Tetragonal MnCoPt3Ni3 from first principles

MnCoPt3Ni3 was derived from MnFePd3Ni3 (P4mm; itself made from MnNi3 by substitution) by replacing Pd by Pt, then replacing Fe by Co.

Method
The geometry is from PBE (Quantum ESPRESSO, 45 Ry cutoff) under symmetry constraints. Values from the machine-learned potential MACE-MPA-0 follow a separate relaxation.

Computing times, on virtual CPUs of a shared server
Method | k-points | One run
PBE (Quantum ESPRESSO) | 9×9×5 | 3 min on 8 CPUs
MACE-MPA-0 | n/a | under 1 s on 1 CPU
One run is the wall time to compute the 8-atom cell from scratch, at fixed geometry with those k-points, plus any analysis of its bands, orbitals and charges, which differs between methods.

The density of states is a broadened average over interpolated bands, and can be 20% or more from the value at the Fermi level itself. The formation energy's elemental references include antiferromagnetic fcc Mn. The spins were started parallel, and another order may lie lower.

Properties
Property | PBE | MACE-MPA-0
Formation energy (eV/atom) | −0.116 | −0.118
Spin moment per atom (μB) | 1.06 | n/a
Volume per atom (Å³) | 13.14 | 13.28
Bulk modulus (GPa) | n/a | 207
Density of states at E_F (states/eV per atom) | 1.13 | n/a

It has no band gap in PBE, and the states at the Fermi level are mainly Ni d, Co d and Pt d.

Stability
At 0 K, MACE-MPA-0 finds no imaginary vibration in a supercell of 32 atoms.

Structure
The crystal is tetragonal (P4mm). Its primitive cell in POSCAR format:
MnCoPt3Ni3
1.0
3.7812 0 0
0 3.7812 0
0 0 7.3536
Mn Co Ni Pt
1 1 3 3
Direct
0 0 0.0152
0 0 0.4822
0 0.5 0.2459
0.5 0.5 0.015
0.5 0 0.2459
0 0.5 0.7574
0.5 0.5 0.4811
0.5 0 0.7574